Relaxed structures: Mo3ReS6Se2

Shear strain was applied to Mo3ReS6Se2 between [1-100] and [11-20]. The strain is the decrease of the right angle between them, in hundredths of a radian. Only the atoms relaxed in the strained cells.

Mo3ReS6Se2 (P3m1), relaxed in r2SCAN+D3(BJ) (VASP):
{"group": "P3m1", "cell": {"a": 3.191, "c": 24.961}, "sites": [["Mo", "1a", 0, 0, 0.1199], ["Mo", "1c", "2/3", "1/3", 0.3757], ["Mo", "1c", "2/3", "1/3", 0.8744], ["Re", "1a", 0, 0, 0.6314], ["S", "1a", 0, 0, 0.3137], ["S", "1a", 0, 0, 0.4379], ["S", "1a", 0, 0, 0.8125], ["S", "1a", 0, 0, 0.9364], ["S", "1c", "2/3", "1/3", 0.0585], ["S", "1c", "2/3", "1/3", 0.6907], ["Se", "1c", "2/3", "1/3", 0.1884], ["Se", "1c", "2/3", "1/3", 0.5604]]}

Mo3ReS6Se2 (P3m1), +1.5% shear strain between [1-100] and [11-20], relaxed in r2SCAN+D3(BJ) (VASP):
12
Lattice="2.7753 1.6162 0 -2.7514 1.5747 0 0 0 24.9598" pbc="T T T"
S 0.934 1.595 1.46
Mo 0.024 3.189 2.994
Se 0.934 1.596 4.702
S 0.004 0.009 7.827
Mo 0.937 1.607 9.374
S 0.004 0.009 10.926
Se 0.934 1.595 13.988
Re 0.025 3.188 15.759
S 0.934 1.59 17.238
S -0.006 0.006 20.283
Mo 0.928 1.604 21.83
S -0.006 0.006 23.378

Mo3ReS6Se2 (P3m1), +1.5% shear strain between [1-100] and [11-20], relaxed in PBE+D3(BJ) (GPAW):
12
Lattice="2.7499 1.6014 0 -2.7262 1.5603 0 0 0 24.4761" pbc="T T T"
S 0.925 1.581 1.39
Mo 0.024 3.161 2.938
Se 0.925 1.581 4.667
S 0.001 0.008 7.618
Mo 0.925 1.591 9.18
S 0.001 0.008 10.747
Se 0.925 1.581 13.643
Re 0.024 3.159 15.462
S 0.925 1.577 16.962
S -0.001 0.007 19.855
Mo 0.923 1.589 21.416
S -0.001 0.007 22.979

Mo3ReS6Se2 (P3m1), +3% shear strain between [1-100] and [11-20], relaxed in r2SCAN+D3(BJ) (VASP):
12
Lattice="2.7873 1.6369 0 -2.7394 1.554 0 0 0 24.9598" pbc="T T T"
S 0.947 1.593 1.461
Mo 0.049 3.185 2.995
Se 0.947 1.594 4.703
S 0.001 0.018 7.829
Mo 0.946 1.618 9.376
S 0.001 0.018 10.927
Se 0.946 1.597 13.988
Re 0.048 3.188 15.758
S 0.946 1.588 17.236
S -0.003 0.013 20.281
Mo 0.942 1.613 21.828
S -0.003 0.013 23.375

Mo3ReS6Se2 (P3m1), +3% shear strain between [1-100] and [11-20], relaxed in PBE+D3(BJ) (GPAW):
12
Lattice="2.7618 1.6219 0 -2.7143 1.5397 0 0 0 24.4761" pbc="T T T"
S 0.937 1.58 1.39
Mo 0.048 3.159 2.938
Se 0.937 1.581 4.666
S 0.001 0.017 7.619
Mo 0.938 1.601 9.181
S 0.001 0.017 10.748
Se 0.937 1.58 13.643
Re 0.048 3.156 15.462
S 0.937 1.572 16.962
S -0.003 0.014 19.854
Mo 0.934 1.598 21.416
S -0.003 0.014 22.979

Mo3ReS6Se2 (P3m1), +4.5% shear strain between [1-100] and [11-20], relaxed in r2SCAN+D3(BJ) (VASP):
12
Lattice="2.7993 1.6576 0 -2.7275 1.5333 0 0 0 24.9598" pbc="T T T"
S 0.959 1.594 1.463
Mo 0.073 3.184 2.996
Se 0.959 1.595 4.704
S 0 0.034 7.831
Mo 0.958 1.637 9.378
S 0 0.034 10.929
Se 0.961 1.59 13.991
Re 0.075 3.179 15.757
S 0.962 1.576 17.234
S -0.007 0.017 20.278
Mo 0.951 1.62 21.825
S -0.007 0.018 23.372

Mo3ReS6Se2 (P3m1), +4.5% shear strain between [1-100] and [11-20], relaxed in PBE+D3(BJ) (GPAW):
12
Lattice="2.7736 1.6424 0 -2.7025 1.5192 0 0 0 24.4761" pbc="T T T"
S 0.95 1.58 1.391
Mo 0.072 3.158 2.938
Se 0.95 1.582 4.666
S 0.001 0.026 7.619
Mo 0.95 1.611 9.181
S 0.001 0.025 10.748
Se 0.95 1.579 13.643
Re 0.072 3.154 15.461
S 0.95 1.567 16.961
S -0.004 0.021 19.855
Mo 0.945 1.607 21.416
S -0.004 0.021 22.979
